Relaxed structures: LaVOSe2

In LaVOSe2, one V atom in 6 (12-fold site) was replaced by Mn, Co or Sn. All runs used one cell of 30 atoms, in which the atoms and the lattice relaxed.

LaVOSe2 (C2/m), spin-polarized, relaxed in HSE06:
{"group": "C2/m", "cell": {"a": 11.732, "b": 3.889, "c": 8.451, "beta": 90.09}, "sites": [["La", "4i", 0.2304, 0, 0.6966], ["O", "4i", 0.1631, 0.5, 0.5571], ["Se", "4i", 0.0454, 0, 0.3006], ["Se", "4i", 0.1406, 0.5, 0.9651], ["V", "2a", 0, 0, 0], ["V", "2d", 0, 0.5, 0.5]]}

Mn substituting for V (12-fold site) in LaVOSe2 (C2/m), 1 in 6, spin-polarized, relaxed in r2SCAN:
{"group": "C2/m", "cell": {"a": 11.703, "b": 11.716, "c": 8.495, "beta": 90.34}, "sites": [["La", "4i", 0.2324, 0, 0.6967], ["La", "8j", 0.2293, 0.3335, 0.6959], ["Mn", "2d", 0, 0.5, 0.5], ["O", "4i", 0.1616, 0.5, 0.5554], ["O", "8j", 0.1638, 0.166, 0.5576], ["Se", "4i", 0.0456, 0, 0.3016], ["Se", "4i", 0.1368, 0.5, 0.9631], ["Se", "8j", 0.0462, 0.3286, 0.2982], ["Se", "8j", 0.1419, 0.1641, 0.9644], ["V", "2a", 0, 0, 0], ["V", "4g", 0, 0.3287, 0], ["V", "4h", 0, 0.1654, 0.5]]}

Mn substituting for V (12-fold site) in LaVOSe2 (C2/m), 1 in 6, spin-polarized, relaxed in PBEsol:
{"group": "C2/m", "cell": {"a": 11.491, "b": 11.643, "c": 8.318, "beta": 90.12}, "sites": [["La", "4i", 0.2324, 0, 0.6989], ["La", "8j", 0.2285, 0.3337, 0.6987], ["Mn", "2d", 0, 0.5, 0.5], ["O", "4i", 0.1624, 0.5, 0.5574], ["O", "8j", 0.1634, 0.1658, 0.5588], ["Se", "4i", 0.0458, 0, 0.3016], ["Se", "4i", 0.1369, 0.5, 0.965], ["Se", "8j", 0.047, 0.3289, 0.2985], ["Se", "8j", 0.1404, 0.1651, 0.9644], ["V", "2a", 0, 0, 0], ["V", "4g", 0, 0.3302, 0], ["V", "4h", 0, 0.1664, 0.5]]}

Mn substituting for V (12-fold site) in LaVOSe2 (C2/m), 1 in 6, spin-polarized, relaxed in HSE06:
{"group": "C2/m", "cell": {"a": 11.673, "b": 11.717, "c": 8.455, "beta": 90.26}, "sites": [["La", "4i", 0.232, 0, 0.6983], ["La", "8j", 0.2288, 0.333, 0.6961], ["Mn", "2d", 0, 0.5, 0.5], ["O", "4i", 0.1589, 0.5, 0.5549], ["O", "8j", 0.1638, 0.1656, 0.5576], ["Se", "4i", 0.0463, 0, 0.301], ["Se", "4i", 0.1387, 0.5, 0.9632], ["Se", "8j", 0.0466, 0.3296, 0.2989], ["Se", "8j", 0.1414, 0.1653, 0.9651], ["V", "2a", 0, 0, 0], ["V", "4g", 0, 0.3308, 0], ["V", "4h", 0, 0.1652, 0.5]]}

Co substituting for V (12-fold site) in LaVOSe2 (C2/m), 1 in 6, spin-polarized, relaxed in r2SCAN:
{"group": "C2/m", "cell": {"a": 11.685, "b": 11.716, "c": 8.492, "beta": 90.52}, "sites": [["Co", "2d", 0, 0.5, 0.5], ["La", "4i", 0.2343, 0, 0.6936], ["La", "8j", 0.2296, 0.335, 0.6954], ["O", "4i", 0.172, 0.5, 0.5586], ["O", "8j", 0.161, 0.1675, 0.5573], ["Se", "4i", 0.043, 0, 0.302], ["Se", "4i", 0.1354, 0.5, 0.9648], ["Se", "8j", 0.0457, 0.3307, 0.3003], ["Se", "8j", 0.1422, 0.1632, 0.9643], ["V", "2a", 0, 0, 0], ["V", "4g", 0, 0.3264, 0], ["V", "4h", 0, 0.1659, 0.5]]}

Co substituting for V (12-fold site) in LaVOSe2 (C2/m), 1 in 6, spin-polarized, relaxed in PBEsol:
{"group": "C2/m", "cell": {"a": 11.505, "b": 11.593, "c": 8.252, "beta": 90.11}, "sites": [["Co", "2d", 0, 0.5, 0.5], ["La", "4i", 0.2329, 0, 0.6965], ["La", "8j", 0.2291, 0.3351, 0.6986], ["O", "4i", 0.1666, 0.5, 0.5585], ["O", "8j", 0.1612, 0.1674, 0.5589], ["Se", "4i", 0.0455, 0, 0.3026], ["Se", "4i", 0.1424, 0.5, 0.9671], ["Se", "8j", 0.0441, 0.3382, 0.3047], ["Se", "8j", 0.1366, 0.1681, 0.9651], ["V", "2a", 0, 0, 0], ["V", "4g", 0, 0.3372, 0], ["V", "4h", 0, 0.171, 0.5]]}

Co substituting for V (12-fold site) in LaVOSe2 (C2/m), 1 in 6, spin-polarized, relaxed in HSE06:
{"group": "C2/m", "cell": {"a": 11.618, "b": 11.781, "c": 8.487, "beta": 90.84}, "sites": [["Co", "2d", 0, 0.5, 0.5], ["La", "4i", 0.2337, 0, 0.6904], ["La", "8j", 0.2302, 0.3345, 0.6923], ["O", "4i", 0.1726, 0.5, 0.5601], ["O", "8j", 0.1641, 0.1674, 0.5578], ["Se", "4i", 0.0427, 0, 0.3014], ["Se", "4i", 0.1333, 0.5, 0.969], ["Se", "8j", 0.045, 0.3302, 0.2991], ["Se", "8j", 0.1424, 0.1625, 0.9661], ["V", "2a", 0, 0, 0], ["V", "4g", 0, 0.3254, 0], ["V", "4h", 0, 0.1662, 0.5]]}

Sn substituting for V (12-fold site) in LaVOSe2 (C2/m), 1 in 6, spin-polarized, relaxed in r2SCAN:
{"group": "C2/m", "cell": {"a": 11.973, "b": 11.694, "c": 8.456, "beta": 90.5}, "sites": [["La", "4i", 0.2206, 0, 0.3019], ["La", "8j", 0.2337, 0.3314, 0.2991], ["O", "4i", 0.1733, 0.5, 0.4391], ["O", "8j", 0.1606, 0.1687, 0.443], ["Se", "4i", 0.0445, 0, 0.6987], ["Se", "4i", 0.1487, 0.5, 0.0339], ["Se", "8j", 0.0475, 0.332, 0.7025], ["Se", "8j", 0.1355, 0.1705, 0.0354], ["Sn", "2d", 0, 0.5, 0.5], ["V", "2a", 0, 0, 0], ["V", "4g", 0, 0.3459, 0], ["V", "4h", 0, 0.1664, 0.5]]}

Sn substituting for V (12-fold site) in LaVOSe2 (C2/m), 1 in 6, spin-polarized, relaxed in PBEsol:
{"group": "C2/m", "cell": {"a": 11.734, "b": 11.722, "c": 8.297, "beta": 90.38}, "sites": [["La", "4i", 0.2222, 0, 0.3044], ["La", "8j", 0.2343, 0.333, 0.2972], ["O", "4i", 0.1877, 0.5, 0.4353], ["O", "8j", 0.1584, 0.1698, 0.4414], ["Se", "4i", 0.0424, 0, 0.6977], ["Se", "4i", 0.1371, 0.5, 0.0331], ["Se", "8j", 0.0489, 0.3215, 0.7049], ["Se", "8j", 0.138, 0.1657, 0.0357], ["Sn", "2d", 0, 0.5, 0.5], ["V", "2a", 0, 0, 0], ["V", "4g", 0, 0.332, 0], ["V", "4h", 0, 0.1663, 0.5]]}

Sn substituting for V (12-fold site) in LaVOSe2 (C2/m), 1 in 6, spin-polarized, relaxed in HSE06:
{"group": "C2/m", "cell": {"a": 11.966, "b": 11.641, "c": 8.437, "beta": 90.69}, "sites": [["La", "4i", 0.2205, 0, 0.3018], ["La", "8j", 0.2328, 0.3315, 0.2989], ["O", "4i", 0.1721, 0.5, 0.439], ["O", "8j", 0.1598, 0.1686, 0.4431], ["Se", "4i", 0.0452, 0, 0.6992], ["Se", "4i", 0.1499, 0.5, 0.0332], ["Se", "8j", 0.0481, 0.3329, 0.7021], ["Se", "8j", 0.1368, 0.1696, 0.0333], ["Sn", "2d", 0, 0.5, 0.5], ["V", "2a", 0, 0, 0], ["V", "4g", 0, 0.3474, 0], ["V", "4h", 0, 0.1669, 0.5]]}
